Relaxed structures from a DFT study of P on O's site in TeO2 (P41212)

They can include metastable forms and reference structures, such as a clean host or a free molecule. Learned potentials proposed many of the starting structures, and made any amorphous part.

A periodic cell (O31PTe16, charge +5), relaxed in HSE06:
48
Lattice="-9.6885 0 0 0 -9.6885 0 -4.8443 -4.8443 7.7035" pbc="T T T"
O -3.188 -5.832 0.529
O -8.72 -7.184 0.581
O -3.003 -1.166 0.574
Te -9.834 -0.792 0.616
O -7.977 -0.815 1.063
O -8.972 -3.336 1.215
O -4.168 -8.33 1.386
O -4.297 -3.52 1.437
Te -2.64 -7.006 1.905
Te -2.728 -2.474 1.871
Te -7.206 -2.283 2.095
O -5.888 -10.484 2.433
O -10.544 -10.282 2.408
O -11.011 -5.443 2.419
Te -7.13 -7.368 2.454
O -6.161 -5.718 2.63
O -3.528 -11.443 3.435
O -8.599 -6.79 3.404
O -3.693 -6.596 3.417
O -8.22 -11.482 3.6
Te -4.764 -9.948 3.845
Te -9.893 -4.984 3.833
Te -9.624 -9.661 4.031
Te -4.959 -5.035 4.009
O -6.609 -8.247 4.192
O -6.497 -3.64 4.318
O -11.273 -8.623 4.4
O -11.362 -3.67 4.357
O -10.153 -10.961 5.259
O -5.57 -10.846 5.255
O -10.397 -6.11 5.25
O -5.561 -6.08 5.445
Te -7.234 -12.161 5.59
Te -11.768 -12.117 5.691
Te -11.89 -7.413 5.739
Te -7.227 -7.27 5.765
O -13.507 -13.477 6.192
O -13.233 -9.042 6.234
O -8.565 -8.907 6.177
O -8.365 -4.092 6.228
O -6.172 -8.149 7.069
O -10.819 -12.792 7.151
O -6.063 -12.701 7.155
O -10.884 -7.902 7.235
P -14.273 -13.044 7.435
Te -9.519 -14.259 7.642
Te -14.447 -9.38 7.612
Te -9.597 -9.514 7.658

A periodic cell (O31PTe16, charge +4, atomic moments summing to 0.7 μB), relaxed in HSE06:
48
Lattice="-9.6885 0 0 0 -9.6885 0 -4.8443 -4.8443 7.7035" pbc="T T T"
Te -4.704 -4.586 0.021
Te -9.525 -0.977 0.16
O -3.165 -5.862 0.514
O -3.046 -1.129 0.535
O -8.748 -7.328 0.557
O -8.951 -3.417 1.221
O -8.002 -10.43 1.312
O -4.152 -8.338 1.383
O -4.194 -3.474 1.46
Te -2.624 -7.01 1.906
Te -2.567 -2.297 1.911
Te -7.189 -2.268 2.193
O -11.039 -5.423 2.439
O -10.747 -10.477 2.495
O -5.877 -10.501 2.527
Te -7.177 -7.398 2.466
O -6.206 -5.735 2.617
O -8.645 -6.8 3.395
O -3.715 -6.593 3.393
O -3.511 -11.403 3.469
O -8.257 -11.547 3.686
Te -9.907 -4.957 3.84
Te -4.735 -9.928 3.912
Te -9.752 -9.767 3.903
Te -4.966 -5.014 3.946
O -6.644 -8.245 4.208
O -11.293 -3.568 4.341
O -6.499 -3.58 4.293
O -11.325 -8.626 4.407
O -5.565 -10.806 5.318
O -10.454 -6.066 5.254
O -10.091 -10.917 5.362
O -5.573 -6.015 5.405
Te -7.261 -12.169 5.626
Te -11.722 -12.045 5.712
Te -11.916 -7.42 5.75
Te -7.292 -7.305 5.787
O -3.831 -13.31 5.975
O -8.52 -8.844 6.225
O -8.419 -4.084 6.194
O -13.23 -9.075 6.257
O -6.132 -8.13 7.046
O -6.065 -12.831 7.114
O -10.859 -12.832 7.17
O -10.885 -7.853 7.245
P -14.25 -13.132 7.306
Te -14.467 -9.421 7.62
Te -9.511 -14.286 7.66

A periodic cell (O31PTe16, charge +3), relaxed in HSE06:
48
Lattice="-9.6885 0 0 0 -9.6885 0 -4.8443 -4.8443 7.7035" pbc="T T T"
O -8.289 -6.335 0.408
O -3.166 -6.032 0.391
O -3.066 -1.326 0.4
O -7.922 -0.989 0.613
O -3.867 -8.609 1.32
O -8.987 -3.565 1.317
P -8.561 -7.416 1.445
O -4.131 -3.606 1.413
Te -2.603 -7.009 1.896
Te -2.512 -2.383 1.866
Te -7.482 -2.261 1.921
Te -6.228 -7.621 2.45
O -11.039 -10.446 2.483
O -6.053 -10.339 2.531
O -1.719 -5.251 2.539
O -9.442 -7.068 2.618
O -6.409 -5.722 2.821
O -3.961 -6.669 3.184
O -3.671 -11.638 3.345
O -8.577 -11.452 3.346
Te -4.734 -10.099 3.849
Te -10.021 -5.012 3.787
Te -9.91 -9.88 3.874
Te -5.023 -4.923 3.974
O -6.706 -8.203 4.252
O -6.501 -3.612 4.346
O -11.489 -8.629 4.389
O -11.192 -3.619 4.497
O -10.39 -6.205 5.17
O -5.502 -10.917 5.325
O -10.287 -10.922 5.389
O -5.506 -5.986 5.428
Te -7.128 -12.256 5.796
Te -11.975 -7.458 5.767
Te -11.836 -12.24 5.912
Te -7.214 -7.19 5.851
O -8.376 -4.186 6.182
O -13.244 -4.134 6.22
O -13.257 -9.043 6.282
O -8.384 -8.829 6.25
O -6.012 -7.876 7.111
O -6.004 -12.786 7.208
O -10.859 -7.932 7.196
O -10.792 -12.831 7.354
Te -9.422 -14.453 7.631
Te -9.508 -9.464 7.631
Te -4.825 -9.428 7.592
Te -14.327 -14.295 7.692

A periodic cell (O31PTe16, charge +2, atomic moments summing to 0.7 μB), relaxed in HSE06:
48
Lattice="-9.6885 0 0 0 -9.6885 0 -4.8443 -4.8443 7.7035" pbc="T T T"
Te -9.464 -9.462 0.039
O -8.355 -6.315 0.304
O -3.102 -6.062 0.386
O -3.095 -1.278 0.451
O -7.952 -1.096 0.564
O -4.029 -8.585 1.269
P -8.426 -7.387 1.404
O -9.003 -3.645 1.394
O -4.149 -3.619 1.428
Te -5.94 -7.13 1.84
Te -2.547 -7.068 1.883
Te -2.583 -2.326 1.949
Te -7.462 -2.259 1.968
O -10.997 -10.386 2.469
O -6.146 -10.425 2.512
O -1.671 -5.365 2.533
O -9.295 -7.084 2.607
O -3.991 -6.69 3.055
O -6.471 -5.677 3.071
O -8.594 -11.457 3.369
O -3.71 -11.52 3.365
Te -9.985 -5.042 3.785
Te -9.897 -9.862 3.887
Te -4.982 -9.902 3.885
Te -5.036 -4.879 4.096
O -11.491 -8.606 4.407
O -6.444 -8.439 4.39
O -11.244 -3.649 4.393
O -6.452 -3.58 4.467
O -10.377 -6.193 5.186
O -10.342 -10.944 5.36
O -5.563 -10.887 5.367
O -5.404 -6.034 5.513
Te -7.067 -7.324 5.741
Te -11.9 -12.258 5.8
Te -12.003 -7.472 5.803
Te -7.133 -12.211 5.884
O -8.366 -4.211 6.193
O -13.332 -4.145 6.183
O -13.317 -8.977 6.308
O -8.364 -8.878 6.257
O -10.878 -12.951 7.202
O -10.865 -7.969 7.21
O -6.029 -7.832 7.235
O -6.027 -12.766 7.294
Te -9.485 -9.474 7.634
Te -4.877 -9.412 7.638
Te -9.423 -4.88 7.588

A periodic cell (O31PTe16, charge +1), relaxed in HSE06:
48
Lattice="-9.6885 0 0 0 -9.6885 0 -4.8443 -4.8443 7.7035" pbc="T T T"
O -3.061 -5.964 0.492
O -7.937 -1.143 0.519
O -3.085 -1.075 0.525
O -8.423 -6.641 0.903
O -4.194 -8.382 1.392
O -8.973 -3.616 1.363
O -4.052 -3.526 1.359
P -9.336 -7.884 1.534
Te -2.607 -7.083 1.938
Te -7.449 -2.304 1.915
Te -2.524 -2.22 1.881
Te -7.083 -7.366 2.349
O -6.054 -5.463 2.342
O -10.924 -10.326 2.429
O -6.074 -10.408 2.459
O -10.891 -5.571 2.483
O -8.571 -11.454 3.315
O -3.7 -6.474 3.342
O -3.63 -11.452 3.352
O -8.152 -6.548 3.707
Te -4.9 -9.94 3.83
Te -4.993 -4.89 3.784
Te -9.844 -9.872 3.903
Te -9.867 -4.951 3.913
O -6.546 -8.43 4.281
O -11.386 -3.681 4.338
O -6.633 -3.622 4.25
O -11.4 -8.546 4.379
O -5.615 -6.033 5.144
O -10.427 -11.003 5.279
O -5.527 -10.926 5.278
O -10.394 -6.106 5.29
Te -7.15 -12.274 5.719
Te -7.169 -7.284 5.665
Te -11.984 -12.322 5.789
Te -11.933 -7.443 5.796
O -13.252 -4.28 6.113
O -8.4 -8.959 6.208
O -8.496 -4.118 6.234
O -13.163 -9.104 6.359
O -6.02 -12.919 7.051
O -5.939 -7.948 7.053
O -10.918 -12.861 7.219
O -10.808 -7.945 7.204
Te -14.384 -4.827 7.528
Te -4.82 -9.427 7.614
Te -9.55 -14.367 7.695
Te -9.463 -9.491 7.665

A periodic cell (O31PTe16, atomic moments summing to 0.5 μB), relaxed in HSE06:
48
Lattice="-9.6885 0 0 0 -9.6885 0 -4.8443 -4.8443 7.7035" pbc="T T T"
Te -4.674 -9.563 0.014
O -3.099 -5.974 0.507
O -7.784 -5.852 0.478
O -7.973 -1.16 0.527
O -3.072 -1.123 0.542
O -4.167 -8.402 1.401
O -9.007 -3.543 1.386
O -4.135 -3.529 1.358
P -9.366 -8.215 1.725
Te -2.595 -7.09 1.927
Te -7.21 -6.933 1.929
Te -7.43 -2.295 1.93
Te -2.587 -2.291 1.938
O -6.132 -10.395 2.438
O -5.987 -5.293 2.356
O -10.996 -10.481 2.547
O -10.86 -5.593 2.452
O -3.737 -11.47 3.336
O -3.677 -6.502 3.335
O -8.542 -11.475 3.35
O -8.254 -6.347 3.421
Te -5.017 -9.868 3.846
Te -9.863 -9.921 3.929
Te -9.796 -4.976 3.869
Te -4.945 -4.904 3.87
O -6.609 -8.575 4.327
O -11.389 -8.54 4.356
O -11.452 -3.743 4.369
O -6.583 -3.667 4.353
O -5.57 -6.133 5.135
O -10.29 -6.152 5.246
O -10.466 -11.04 5.341
O -5.535 -10.957 5.282
Te -7.111 -7.45 5.737
Te -11.999 -12.346 5.791
Te -7.123 -12.269 5.776
Te -11.916 -7.41 5.755
O -13.25 -8.949 6.241
O -13.322 -4.317 6.182
O -8.447 -8.988 6.261
O -8.465 -4.126 6.279
O -5.988 -8.036 7.128
O -10.95 -12.931 7.23
O -6.017 -12.892 7.152
O -10.848 -7.957 7.194
Te -4.766 -4.907 7.566
Te -14.313 -9.527 7.672
Te -9.537 -9.517 7.696

A periodic cell (O31PTe16, charge -1), relaxed in HSE06:
48
Lattice="-9.6885 0 0 0 -9.6885 0 -4.8443 -4.8443 7.7035" pbc="T T T"
Te -4.705 -9.549 0.015
Te -4.679 -4.679 0.014
O -3.094 -5.978 0.512
O -7.772 -5.877 0.476
O -7.941 -1.217 0.463
O -3.078 -1.131 0.537
O -4.168 -8.416 1.401
O -8.974 -3.583 1.373
O -4.125 -3.532 1.381
P -9.381 -8.228 1.784
Te -2.565 -7.08 1.941
Te -7.266 -6.997 1.943
Te -7.405 -2.315 1.888
Te -2.575 -2.268 1.947
O -6.136 -10.388 2.428
O -5.976 -5.298 2.36
O -10.896 -5.546 2.461
O -11.01 -10.462 2.564
O -8.546 -11.481 3.281
O -3.746 -11.453 3.331
O -3.667 -6.486 3.343
O -8.267 -6.323 3.436
Te -5.027 -9.861 3.841
Te -9.78 -9.879 3.867
Te -9.808 -4.959 3.876
Te -4.951 -4.905 3.87
O -6.626 -8.578 4.343
O -11.361 -8.507 4.342
O -6.615 -3.669 4.334
O -11.468 -3.744 4.381
O -5.573 -6.143 5.133
O -10.474 -11.07 5.33
O -5.553 -10.96 5.264
O -10.307 -6.134 5.252
Te -11.96 -12.285 5.785
Te -7.156 -12.272 5.757
Te -11.915 -7.415 5.75
Te -7.092 -7.441 5.765
O -13.231 -8.993 6.228
O -13.342 -4.299 6.218
O -8.416 -8.964 6.315
O -8.51 -4.121 6.262
O -6.076 -12.903 7.127
O -5.95 -8.043 7.129
O -10.846 -7.969 7.19
O -10.962 -12.932 7.255
Te -14.443 -4.874 7.618
Te -14.283 -9.577 7.668

A periodic cell (O31PTe16, charge +5), relaxed in DD-RSH-CAM:
48
Lattice="-9.6885 0 0 0 -9.6885 0 -4.8443 -4.8443 7.7035" pbc="T T T"
O -8.73 -7.181 0.59
O -3.195 -5.8 0.569
O -3.016 -1.149 0.62
Te -9.836 -0.763 0.627
O -7.997 -0.825 1.062
O -8.969 -3.321 1.2
O -4.157 -8.305 1.359
O -4.298 -3.496 1.396
Te -2.656 -6.983 1.908
Te -2.753 -2.479 1.859
Te -7.235 -2.272 2.084
O -5.919 -10.491 2.449
O -10.524 -10.261 2.414
Te -7.152 -7.353 2.49
O -11.05 -5.444 2.453
O -6.185 -5.727 2.68
O -3.551 -11.455 3.406
O -8.628 -6.768 3.379
O -3.721 -6.59 3.391
O -8.234 -11.501 3.572
Te -4.773 -9.994 3.828
Te -9.921 -4.995 3.833
Te -9.629 -9.682 4.031
Te -4.972 -5.065 4.015
O -6.64 -8.224 4.2
O -11.249 -8.651 4.423
O -11.358 -3.69 4.389
O -6.489 -3.666 4.359
O -10.163 -10.991 5.212
O -5.574 -10.872 5.222
O -10.412 -6.131 5.219
O -5.561 -6.105 5.431
Te -7.215 -12.187 5.593
Te -11.752 -12.134 5.694
Te -11.869 -7.438 5.732
Te -7.208 -7.273 5.773
O -13.478 -13.469 6.229
O -8.537 -8.907 6.205
O -13.219 -9.032 6.261
O -8.332 -4.085 6.266
O -6.147 -8.139 7.04
O -10.781 -12.793 7.12
O -6.021 -12.673 7.125
O -10.855 -7.918 7.194
P -14.256 -13.016 7.434
Te -9.501 -14.233 7.647
Te -9.58 -9.501 7.65
Te -14.437 -9.343 7.606

A periodic cell (O31PTe16, charge +4, atomic moments summing to 0.8 μB), relaxed in DD-RSH-CAM:
48
Lattice="-9.6885 0 0 0 -9.6885 0 -4.8443 -4.8443 7.7035" pbc="T T T"
Te -4.685 -4.557 0.014
Te -9.527 -0.953 0.17
O -8.742 -7.336 0.553
O -3.17 -5.819 0.555
O -3.04 -1.085 0.585
O -8.948 -3.399 1.194
O -8.017 -10.454 1.316
O -4.143 -8.304 1.358
O -4.182 -3.432 1.413
Te -2.637 -6.984 1.907
Te -2.576 -2.289 1.902
Te -7.215 -2.266 2.194
O -10.762 -10.507 2.549
O -5.908 -10.515 2.545
Te -7.211 -7.395 2.488
O -11.073 -5.419 2.472
O -6.242 -5.752 2.655
O -3.535 -11.419 3.432
O -8.683 -6.786 3.358
O -3.741 -6.582 3.363
O -8.261 -11.556 3.67
Te -9.934 -4.963 3.84
Te -4.741 -9.982 3.896
Te -9.769 -9.783 3.917
Te -4.995 -5.052 3.945
O -6.685 -8.231 4.213
O -6.503 -3.614 4.33
O -11.304 -8.638 4.44
O -11.277 -3.571 4.37
O -10.468 -6.076 5.227
O -10.095 -10.935 5.349
O -5.558 -10.842 5.285
O -5.575 -6.045 5.389
Te -7.238 -12.193 5.623
Te -11.706 -12.059 5.723
Te -11.895 -7.433 5.752
Te -7.288 -7.317 5.789
O -3.8 -13.306 5.995
O -8.495 -8.845 6.242
O -8.379 -4.077 6.239
O -13.219 -9.057 6.271
O -6.111 -8.13 7.002
O -10.829 -12.839 7.146
O -6.019 -12.809 7.082
O -10.856 -7.857 7.211
P -14.225 -13.108 7.295
Te -14.453 -9.386 7.602
Te -9.488 -14.262 7.671

A periodic cell (O31PTe16, charge +3), relaxed in DD-RSH-CAM:
48
Lattice="-9.6885 0 0 0 -9.6885 0 -4.8443 -4.8443 7.7035" pbc="T T T"
Te -9.445 -9.415 0.008
O -3.166 -6.005 0.422
O -3.055 -1.286 0.443
O -8.294 -6.314 0.459
O -7.909 -0.948 0.653
O -3.882 -8.571 1.292
O -8.981 -3.514 1.278
O -4.127 -3.577 1.374
P -8.573 -7.39 1.465
Te -2.627 -6.999 1.897
Te -2.527 -2.372 1.862
Te -7.492 -2.234 1.922
O -11.071 -10.479 2.527
Te -6.269 -7.626 2.459
O -6.071 -10.354 2.577
O -9.447 -7.052 2.614
O -1.749 -5.275 2.573
O -6.413 -5.75 2.834
O -3.974 -6.658 3.16
O -3.687 -11.644 3.314
O -8.59 -11.448 3.322
Te -4.733 -10.138 3.849
Te -10.06 -5.026 3.792
Te -9.924 -9.901 3.867
Te -5.046 -4.954 3.959
O -6.728 -8.187 4.254
O -11.476 -8.657 4.411
O -6.494 -3.648 4.364
O -11.196 -3.647 4.526
O -10.409 -6.227 5.139
O -10.299 -10.954 5.35
O -5.488 -10.952 5.304
O -5.513 -6.007 5.399
Te -7.094 -12.282 5.789
Te -11.956 -7.482 5.758
Te -7.207 -7.194 5.847
Te -11.821 -12.255 5.912
O -8.344 -4.177 6.21
O -13.227 -4.133 6.247
O -13.252 -9.03 6.303
O -8.364 -8.812 6.271
O -5.998 -7.88 7.064
O -5.975 -12.79 7.177
O -10.839 -7.948 7.155
O -10.768 -12.836 7.315
Te -9.401 -14.434 7.627
Te -9.489 -9.446 7.625
Te -4.816 -9.391 7.592

A periodic cell (O31PTe16, charge +2, atomic moments summing to 0.9 μB), relaxed in DD-RSH-CAM:
48
Lattice="-9.6885 0 0 0 -9.6885 0 -4.8443 -4.8443 7.7035" pbc="T T T"
Te -9.433 -9.416 0.049
O -8.384 -6.283 0.355
O -3.114 -6.046 0.414
O -3.077 -1.255 0.479
O -7.939 -1.038 0.602
O -4.018 -8.573 1.248
P -8.454 -7.353 1.423
O -9.002 -3.591 1.362
O -4.145 -3.595 1.391
Te -5.978 -7.121 1.834
Te -2.579 -7.053 1.884
Te -2.6 -2.319 1.946
Te -7.471 -2.22 1.964
O -11.035 -10.429 2.513
O -6.159 -10.424 2.542
O -9.316 -7.062 2.6
O -1.701 -5.383 2.561
O -4.006 -6.684 3.038
O -6.465 -5.692 3.068
O -3.74 -11.527 3.327
O -8.604 -11.441 3.342
Te -10.027 -5.057 3.79
Te -9.919 -9.892 3.884
Te -4.977 -9.932 3.882
Te -5.052 -4.9 4.082
O -11.487 -8.644 4.434
O -6.414 -8.456 4.417
O -11.258 -3.679 4.42
O -6.451 -3.615 4.479
O -10.404 -6.219 5.152
O -10.345 -10.984 5.329
O -5.549 -10.927 5.331
O -5.416 -6.041 5.481
Te -7.05 -7.34 5.733
Te -11.882 -12.28 5.809
Te -11.988 -7.503 5.798
Te -7.099 -12.232 5.874
O -8.328 -4.207 6.22
O -13.322 -4.143 6.202
O -13.308 -8.975 6.333
O -8.337 -8.869 6.288
O -10.861 -12.963 7.182
O -10.844 -7.985 7.169
O -6.006 -7.813 7.205
O -5.997 -12.749 7.265
Te -9.466 -9.459 7.63
Te -4.873 -9.37 7.64
Te -9.379 -4.871 7.59

A periodic cell (O31PTe16, charge +1), relaxed in DD-RSH-CAM:
48
Lattice="-9.6885 0 0 0 -9.6885 0 -4.8443 -4.8443 7.7035" pbc="T T T"
O -3.059 -5.927 0.534
O -7.933 -1.12 0.55
O -3.093 -1.042 0.565
O -8.401 -6.643 0.918
O -8.983 -3.57 1.335
O -4.064 -3.493 1.332
O -4.194 -8.348 1.359
P -9.33 -7.873 1.518
Te -2.643 -7.059 1.943
Te -7.46 -2.282 1.916
Te -2.551 -2.199 1.886
Te -7.109 -7.362 2.352
O -6.074 -5.478 2.367
O -6.096 -10.418 2.485
O -10.953 -10.338 2.462
O -10.894 -5.6 2.508
O -8.584 -11.446 3.29
O -3.66 -11.437 3.327
O -3.722 -6.462 3.324
O -8.15 -6.565 3.699
Te -4.922 -9.947 3.825
Te -5.022 -4.914 3.783
Te -9.867 -9.899 3.902
Te -9.885 -4.97 3.916
O -6.566 -8.432 4.304
O -6.632 -3.645 4.274
O -11.392 -8.571 4.404
O -11.38 -3.711 4.355
O -5.619 -6.056 5.123
O -10.438 -11.034 5.245
O -5.539 -10.943 5.245
O -10.4 -6.129 5.26
Te -7.135 -12.295 5.719
Te -7.153 -7.298 5.675
Te -11.964 -12.344 5.778
Te -11.911 -7.459 5.789
O -13.218 -4.28 6.146
O -8.371 -8.956 6.249
O -8.469 -4.117 6.262
O -13.151 -9.08 6.382
O -5.983 -12.929 7.009
O -5.916 -7.943 7.022
O -10.89 -12.869 7.178
O -10.784 -7.959 7.165
Te -14.36 -4.82 7.53
Te -4.803 -9.387 7.609
Te -9.529 -14.344 7.697
Te -9.448 -9.475 7.67

A periodic cell (O31PTe16, atomic moments summing to 0.6 μB), relaxed in DD-RSH-CAM:
48
Lattice="-9.6885 0 0 0 -9.6885 0 -4.8443 -4.8443 7.7035" pbc="T T T"
Te -4.659 -9.542 0.018
O -3.097 -5.941 0.545
O -7.778 -5.796 0.512
O -7.971 -1.134 0.559
O -3.083 -1.096 0.578
O -4.14 -3.503 1.33
O -4.166 -8.37 1.37
O -9.008 -3.509 1.351
P -9.368 -8.221 1.722
Te -2.615 -7.07 1.927
Te -7.226 -6.886 1.93
Te -7.451 -2.276 1.931
Te -2.614 -2.269 1.942
O -5.984 -5.296 2.382
O -6.16 -10.404 2.464
O -10.871 -5.611 2.478
O -11.019 -10.496 2.578
O -8.559 -11.469 3.327
O -3.765 -11.458 3.31
O -3.69 -6.491 3.313
O -8.269 -6.326 3.397
Te -5.047 -9.886 3.846
Te -9.886 -9.947 3.93
Te -9.818 -4.992 3.872
Te -4.957 -4.921 3.879
O -11.388 -8.568 4.376
O -6.605 -8.587 4.352
O -11.456 -3.77 4.391
O -6.585 -3.697 4.373
O -5.57 -6.151 5.115
O -5.557 -10.984 5.247
O -10.294 -6.177 5.215
O -10.481 -11.073 5.305
Te -7.089 -7.465 5.739
Te -11.896 -7.434 5.747
Te -11.987 -12.372 5.79
Te -7.109 -12.3 5.774
O -13.299 -4.319 6.21
O -8.412 -8.983 6.291
O -13.231 -8.943 6.26
O -8.443 -4.134 6.307
O -5.996 -12.909 7.119
O -5.961 -8.04 7.097
O -10.925 -12.934 7.199
O -10.825 -7.973 7.154
Te -14.433 -4.9 7.568
Te -14.292 -9.503 7.669
Te -9.512 -9.497 7.692

A periodic cell (O31PTe16, charge -1), relaxed in DD-RSH-CAM:
48
Lattice="-9.6885 0 0 0 -9.6885 0 -4.8443 -4.8443 7.7035" pbc="T T T"
Te -4.692 -9.524 0.016
Te -4.655 -4.657 0.008
O -7.774 -5.837 0.518
O -7.934 -1.198 0.487
O -3.091 -5.941 0.552
O -3.088 -1.1 0.572
O -8.977 -3.552 1.341
O -4.133 -3.504 1.349
O -4.17 -8.382 1.371
P -9.391 -8.232 1.782
Te -2.587 -7.056 1.946
Te -7.426 -2.299 1.886
Te -2.602 -2.245 1.946
Te -7.283 -6.964 1.951
O -5.974 -5.302 2.386
O -6.163 -10.398 2.453
O -10.906 -5.563 2.489
O -11.03 -10.476 2.594
O -8.571 -11.478 3.252
O -3.771 -11.44 3.303
O -3.679 -6.472 3.327
O -8.28 -6.304 3.419
Te -5.057 -9.88 3.84
Te -9.803 -9.906 3.869
Te -9.827 -4.975 3.88
Te -4.966 -4.921 3.879
O -6.619 -8.589 4.368
O -11.357 -8.534 4.362
O -11.468 -3.768 4.403
O -6.617 -3.697 4.356
O -5.573 -6.159 5.116
O -5.572 -10.987 5.229
O -10.308 -6.159 5.222
O -10.488 -11.097 5.285
Te -11.892 -7.437 5.744
Te -11.947 -12.308 5.779
Te -7.14 -12.301 5.757
Te -7.068 -7.457 5.766
O -13.317 -4.301 6.246
O -13.209 -8.985 6.253
O -8.388 -8.963 6.335
O -8.49 -4.125 6.288
O -6.054 -12.919 7.097
O -5.926 -8.053 7.097
O -10.934 -12.925 7.22
O -10.821 -7.981 7.152
Te -14.422 -4.87 7.62
Te -14.26 -9.557 7.668

A periodic cell (O31PTe16, charge +4, atomic moments summing to 0.7 μB), relaxed in r2SCAN:
48
Lattice="-9.6885 0 0 0 -9.6885 0 -4.8443 -4.8443 7.7035" pbc="T T T"
Te -4.719 -4.599 0.014
Te -9.516 -0.982 0.148
O -8.735 -7.323 0.527
O -3.154 -5.874 0.512
O -3.024 -1.143 0.527
O -7.978 -10.417 1.305
O -8.957 -3.438 1.252
O -4.164 -8.348 1.395
O -4.209 -3.479 1.456
Te -2.603 -7.034 1.911
Te -2.551 -2.331 1.907
Te -7.17 -2.276 2.181
O -11.06 -5.396 2.439
O -10.78 -10.461 2.501
O -5.872 -10.478 2.531
Te -7.146 -7.398 2.473
O -6.215 -5.704 2.628
O -8.662 -6.803 3.36
O -3.719 -6.619 3.398
O -3.536 -11.464 3.468
O -8.276 -11.553 3.663
Te -9.884 -4.943 3.822
Te -4.703 -9.94 3.916
Te -9.758 -9.743 3.897
Te -4.954 -5.003 3.961
O -6.633 -8.247 4.229
O -11.294 -3.556 4.334
O -6.508 -3.588 4.299
O -11.348 -8.616 4.405
O -5.539 -10.813 5.332
O -10.426 -6.054 5.255
O -10.084 -10.905 5.366
O -5.568 -6.013 5.422
Te -7.285 -12.147 5.608
Te -11.747 -12.036 5.714
Te -11.921 -7.396 5.761
Te -7.312 -7.293 5.804
O -3.829 -13.333 5.956
O -8.527 -8.86 6.21
O -8.413 -4.096 6.198
O -13.214 -9.082 6.279
O -6.067 -12.811 7.108
O -6.15 -8.134 7.051
O -10.859 -12.816 7.175
P -14.255 -13.126 7.296
O -10.877 -7.818 7.259
Te -14.476 -9.433 7.622
Te -9.529 -14.297 7.662
